Relaxed structures: BaSnPCl

Sheets with different numbers of (0001) layers were taken from layered BaSnPCl, stacked as in the bulk. Indices refer to the conventional cell of the ordered crystal (R3m). Each sheet stands free in vacuum, and its atoms and in-plane lattice relaxed.

BaSnPCl (R3m), relaxed in rev-vdW-DF2 (VASP):
{"group": "R3m", "cell": {"a": 4.299, "c": 23.618}, "sites": [["Ba", "3a", 0, 0, 0.4958], ["Cl", "3a", 0, 0, 0.2386], ["P", "3a", 0, 0, 0.7444], ["Sn", "3a", 0, 0, 0.0212]]}

A sheet of BaSnPCl (R3m), 1 layer, relaxed in rev-vdW-DF2 (VASP):
4
Lattice="4.2652 0 0 -2.1326 3.6937 0 0 0 18.1108" pbc="T T F"
Cl 2.133 1.231 6.506
Ba 0 2.462 8.229
P 0 0 10.314
Sn 2.133 1.231 11.642

A sheet of BaSnPCl (R3m), 2 layers, relaxed in rev-vdW-DF2 (VASP):
8
Lattice="4.2815 0 0 -2.1407 3.7079 0 0 0 26.0042" pbc="T T F"
Cl 2.141 1.236 6.414
Ba 0 2.472 8.126
P 0 0 10.208
Sn 2.141 1.236 11.521
Cl 0 2.472 14.514
Ba 0 0 16.239
P 2.141 1.236 18.305
Sn 0 2.472 19.628

A sheet of BaSnPCl (R3m), 4 layers, relaxed in rev-vdW-DF2 (VASP):
16
Lattice="4.2982 0 0 -2.1491 3.7224 0 0 0 41.7911" pbc="T T F"
Cl 2.149 1.241 6.506
Ba 0 2.482 8.204
P 0 0 10.283
Sn 2.149 1.241 11.584
Cl 0 2.482 14.397
Ba 0 0 16.154
P 2.149 1.241 18.177
Sn 0 2.482 19.5
Cl 0 0 22.302
Ba 2.149 1.241 24.059
P 0 2.482 26.081
Sn 0 0 27.404
Cl 2.149 1.241 30.229
Ba 0 2.482 31.988
P 0 0 34.016
Sn 2.149 1.241 35.323
